Computed properties of Cd4STe3 (Pm)

Cd4STe3 was modelled from Ge4STe3 (Pm; itself made from GeTe by substitution) by replacing Ge by Sn, then replacing Sn by Cd.

PBEsol: plane-wave DFT (VASP), gave the structure
MACE-MPA-0: machine-learned potential, relaxed for itself

Computing times, on virtual CPUs of a shared server
Method | k-points | Work | Runs | Total CPU time
PBEsol (VASP) | 5×8×5 | 4 cells of 8 atoms, relaxed | 44 | 1.6 h
revTPSS (VASP) | 5×8×5 | 4 cells of 8 atoms, fixed geometry | 18 | 83 min
MACE-MPA-0 | n/a | 4 cells of 8 atoms, relaxed, some with phonons | 86 | 0.4 min
This crystal was computed as one of a series. A total includes any relaxation, mostly from another method's geometry, and further runs for band edges, spin states, other properties or references, whose cells and meshes can differ.

An atom moved by 1.4 Å as the cell relaxed, so its bonds may not be those that it was built with. The cell's proportions changed by 33% as it relaxed. A machine-learned potential finds that this structure, once disturbed, distorts and gains at least 116 meV per atom. The formation energy's elemental references include the S8 molecule.

The crystal is monoclinic (Pm). Its primitive cell in POSCAR format:
Cd4STe3
1.0
-7.1166 0 -0.8498
0 4.1795 0
1.5631 0 -7.7787
S Cd Te
1 4 3
Direct
0.278 0.5 0.1449
0.9889 0 0.0762
0.4148 0 0.3167
0.9583 0.5 0.5736
0.4256 0.5 0.8633
0.2748 0 0.6438
0.8032 0 0.3699
0.8145 0.5 0.8858

Property | PBEsol | MACE-MPA-0
Formation energy (eV/atom) | −0.313 | −0.394
Volume per atom (Å³) | 29.61 | 31.73
Highest phonon at Γ (cm⁻¹) | n/a | 219

It has no band gap in PBEsol, and the states at the Fermi level are mainly Te p.

At 0 K, local-orbital PBE in the program CP2K finds it unstable, with imaginary vibration at the zone centre (down to 38i cm⁻¹).